Relaxed structures: CaAl2Te4

In CaAl2Te4, one Te atom in 16 was replaced by As or Sb. All runs used one cell of 28 atoms, in which the atoms and the lattice relaxed.

As substituting for Te in CaAl2Te4 (I422), 1 in 16, relaxed in r2SCAN (VASP):
28
Lattice="-0.0216 -8.1106 6.6979 -8.1201 -0.0121 6.7103 -8.1106 -0.0216 -6.6979" pbc="T T T"
Te -5.465 -1.468 -1.671
Te -9.557 -2.658 -1.649
Al -4.066 -0.011 0.003
Al -8.06 -3.976 0.11
Ca -8.055 -0.17 0.085
Te -5.509 -6.7 1.669
Te -9.558 -5.506 1.679
Te -14.817 -2.667 1.685
As -6.73 -2.678 1.679
Te -10.751 -1.458 1.689
Te -2.652 -1.46 1.672
Al -8.027 -4.009 3.248
Ca -4.222 -4.003 3.274
Al -4.071 -8.114 3.365
Ca -12.148 -4.107 3.374
Al -0.028 -4.053 3.36
Al -4.062 -0.014 3.355
Te -10.737 -6.725 5.021
Te -2.666 -6.664 5.035
Te -6.71 -5.505 5.007
Te -9.506 -2.635 5
Te -5.52 -1.414 5.03
Te -14.807 -5.467 5.069
Al -12.187 -8.13 6.691
Ca -0.048 -8.075 6.683
Al -8.127 -4.087 6.696
Te -5.534 -6.711 8.384
Te -9.565 -5.504 8.383

As substituting for Te in CaAl2Te4 (I422), 1 in 16, relaxed in PBEsol (VASP):
28
Lattice="-0.0244 -7.9016 6.6154 -7.9304 0.0045 6.6513 -7.9016 -0.0244 -6.6154" pbc="T T T"
Al -3.956 -0.018 -3.293
Te -9.372 -2.557 -1.616
Te -5.389 -1.487 -1.639
Al -11.879 -0.02 0.012
Al -3.972 -0.005 0.008
Al -7.806 -3.861 0.117
Ca -7.871 -0.142 0.105
Te -5.431 -6.488 1.644
Te -9.349 -5.389 1.667
Te -14.409 -2.542 1.685
As -6.482 -2.521 1.667
Te -10.448 -1.471 1.69
Te -2.526 -1.457 1.658
Ca -4.102 -3.91 3.229
Al -7.821 -3.846 3.218
Ca -11.855 -3.994 3.348
Al -0.038 -3.952 3.32
Al -3.965 -0.012 3.326
Te -10.42 -6.507 4.982
Te -2.566 -6.435 4.968
Te -14.4 -5.379 5.02
Te -6.517 -5.412 4.951
Te -9.343 -2.509 4.966
Te -5.448 -1.429 4.973
Ca -0.053 -7.87 6.602
Al -7.937 -3.98 6.63
Te -5.442 -6.467 8.292
Te -9.396 -5.407 8.301

Sb substituting for Te in CaAl2Te4 (I422), 1 in 16, spin-polarized, relaxed in r2SCAN (VASP):
28
Lattice="0.0049 -8.2136 6.7496 -8.1454 -0.0634 6.6673 -8.2136 0.0049 -6.7496" pbc="T T T"
Te -9.69 -2.67 -1.744
Te -5.518 -1.449 -1.717
Al -8.298 -4.03 0.031
Al -4.099 -0.02 -0.015
Te -14.93 -2.721 1.615
Te -10.806 -1.474 1.61
Te -2.665 -1.477 1.637
Te -5.532 -6.748 1.703
Te -9.661 -5.603 1.657
Sb -6.695 -2.637 1.657
Ca -12.256 -4.165 3.32
Al -8.088 -4.24 3.282
Al -4.078 -0.041 3.328
Al -4.091 -8.196 3.372
Ca -4.085 -4.133 3.464
Te -9.532 -2.734 4.943
Te -10.844 -6.808 5
Te -14.937 -5.537 5.038
Te -5.507 -1.46 5.03
Te -2.653 -6.79 5.063
Te -6.728 -5.632 5.057
Ca -8.186 -8.241 6.599
Al -12.249 -8.247 6.691
Ca -0.009 -8.203 6.742
Al -8.164 -4.15 6.688
Te -5.53 -6.821 8.426
Te -9.587 -5.597 8.365
Al -8.14 -4.175 10.042

Sb substituting for Te in CaAl2Te4 (I422), 1 in 16, spin-polarized, relaxed in PBEsol (VASP):
28
Lattice="0.007 -8.0071 6.6744 -7.9469 -0.0532 6.6007 -8.0071 0.007 -6.6744" pbc="T T T"
Te -9.493 -2.548 -1.723
Te -5.433 -1.468 -1.69
Ca -7.991 -0.032 -0.116
Al -8.076 -3.908 0.046
Al -4.002 -0.015 -0.012
Te -9.465 -5.503 1.641
Te -14.508 -2.593 1.604
Sb -6.455 -2.493 1.641
Te -10.492 -1.487 1.603
Te -2.552 -1.494 1.616
Te -5.448 -6.53 1.679
Al -7.869 -4.114 3.236
Al -3.994 -7.99 3.336
Ca -11.952 -4.05 3.296
Al -3.977 -0.04 3.294
Ca -3.994 -4.029 3.398
Te -9.347 -2.61 4.891
Te -10.523 -6.583 4.95
Te -2.538 -6.568 5.006
Te -6.51 -5.531 5.005
Te -14.519 -5.438 4.992
Te -5.43 -1.471 4.972
Al -11.945 -8.039 6.621
Al -7.964 -4.039 6.617
Ca -0.005 -7.997 6.66
Te -5.449 -6.597 8.34
Te -9.402 -5.501 8.279
Al -7.941 -4.063 9.94
